Crystal record: Ta5VC2N4 (Cm)

This crystal was modelled from Ta5NbC2N4 (Cm; itself made from TaN by substitution) by replacing Nb by V.

How was it computed?
PBE: plane-wave DFT (VASP), gave the structure
PET-OMat-S: machine-learned potential, relaxed for itself

Computing times, on virtual CPUs of a shared server
Method | k-points | One run
PBE (VASP) | 6×6×7 | 4.8 min on 2 CPUs
r2SCAN (VASP) | 6×6×7 | 6.3 min on 4 CPUs
PET-OMat-S | n/a | under 1 s on 1 CPU
One run is the wall time to compute the 12-atom cell from scratch, at fixed geometry with those k-points, plus any analysis of its bands, orbitals and charges, which differs between methods.

The density of states is a broadened average over interpolated bands, and can be 20% or more from the value at the Fermi level itself. The formation energy's elemental references include diamond-cubic C.

Where are the atoms?
The crystal is monoclinic, Cm (No. 8), with a = 10.427 Å, b = 5.835 Å, c = 5.215 Å, β = 119.5°. Its sites are C 2a (0.1859, 0, 0.000), 2a (0.5004, 0, 0.393); N 2a (0.8127, 0, 0.625), 2a (0.6971, 0, 0.003), 2a (0.0011, 0, 0.376), 2a (0.3047, 0, 0.610); V 2a (0.9973, 0, 0.999); Ta 4b (0.3338, 0.248, 0.333), 4b (0.1669, 0.249, 0.667), 2a (0.4995, 0, 0.995).

What is known of its stability?
At 0 K, PET-OMat-S finds no imaginary vibration in a supercell of 24 atoms.

What does the calculation predict?
Property | Method and value
Formation energy (eV/atom) | PBE gives −0.875, PET-OMat-S gives −0.882
Volume per atom (Å³) | PBE gives 11.50, PET-OMat-S gives 11.45
Bulk modulus (GPa) | PET-OMat-S gives 292
Density of states within 0.4 eV of E_F (states/eV per atom) | PBE gives 0.24

It has no band gap in PBE, and the states at the Fermi level are mainly Ta d and V d.